Relaxed structures: LiSn

Films of LiSn with (110) faces were cut to different thicknesses. Each has the bulk's composition, and bare surfaces. The in-plane lattice was held at the bulk's, and all atoms relaxed.

LiSn (P2/m), relaxed in PBE (Quantum ESPRESSO):
{"group": "P2/m", "cell": {"a": 5.141, "b": 3.24, "c": 7.775, "beta": 105.45}, "sites": [["Li", "1e", 0.5, 0.5, 0], ["Li", "2n", 0.2612, 0.5, 0.3288], ["Sn", "1a", 0, 0, 0], ["Sn", "2m", 0.2483, 0, 0.6606]]}

The (110) surface of LiSn (P2/m), 5.4 Å film, relaxed in PBE (Quantum ESPRESSO):
12
Lattice="7.7736 0.0164 0 -1.3831 5.9176 0 0 0 17.0306" pbc="T T F"
Sn 4.832 2.993 6.832
Li 4.191 5.891 6.8
Sn -0.077 1.882 7.214
Li -0.689 4.85 7.204
Sn 2.925 0.778 7.584
Li 2.122 3.785 7.616
Li 5.663 1.504 9.415
Sn 4.86 4.511 9.447
Li 0.7 0.422 9.827
Sn 0.088 3.39 9.817
Sn 2.952 2.296 10.198
Li 2.21 5.315 10.231

The (110) surface of LiSn (P2/m), 8.1 Å film, relaxed in PBE (Quantum ESPRESSO):
18
Lattice="7.7736 0.0164 0 -1.3831 5.9176 0 0 0 19.7277" pbc="T T F"
Sn 4.844 2.964 6.496
Li 4.23 5.927 6.657
Sn -0.047 1.954 7.153
Li -0.66 4.913 7.251
Sn 2.997 0.948 7.695
Li 2.188 3.89 7.802
Sn 4.835 4.592 9.242
Li 5.584 1.613 9.308
Li 0.699 0.556 9.864
Sn 0.007 3.515 9.864
Li 2.204 5.433 10.42
Sn 2.953 2.453 10.486
Li 5.601 3.156 11.926
Sn 6.174 0.181 12.033
Li 0.675 2.116 12.477
Sn 0.062 5.075 12.574
Li 3.558 1.119 13.07
Sn 2.944 4.082 13.232

The (110) surface of LiSn (P2/m), 10.8 Å film, relaxed in PBE (Quantum ESPRESSO):
24
Lattice="7.7736 0.0164 0 -1.3831 5.9176 0 0 0 22.4248" pbc="T T F"
Sn 4.851 3.073 6.552
Li 5.589 0.101 6.674
Sn -0.021 1.963 7.213
Li -0.659 4.95 7.241
Sn 2.952 1.001 7.681
Li 2.154 3.956 7.759
Sn 4.798 4.615 9.196
Li 5.589 1.613 9.309
Sn 0.002 3.526 9.835
Li 0.647 0.561 9.913
Sn 2.96 2.504 10.414
Li 2.209 5.512 10.489
Li 5.583 3.291 11.936
Sn 6.215 0.381 12.011
Li 0.754 2.309 12.512
Sn 0.016 5.261 12.59
Li 3.586 1.273 13.116
Sn 2.994 4.188 13.229
Sn 6.223 1.885 14.744
Li 5.638 4.847 14.666
Sn 1.423 0.906 15.212
Li 0.677 3.837 15.184
Li 3.586 2.785 15.751
Sn 2.941 5.73 15.873
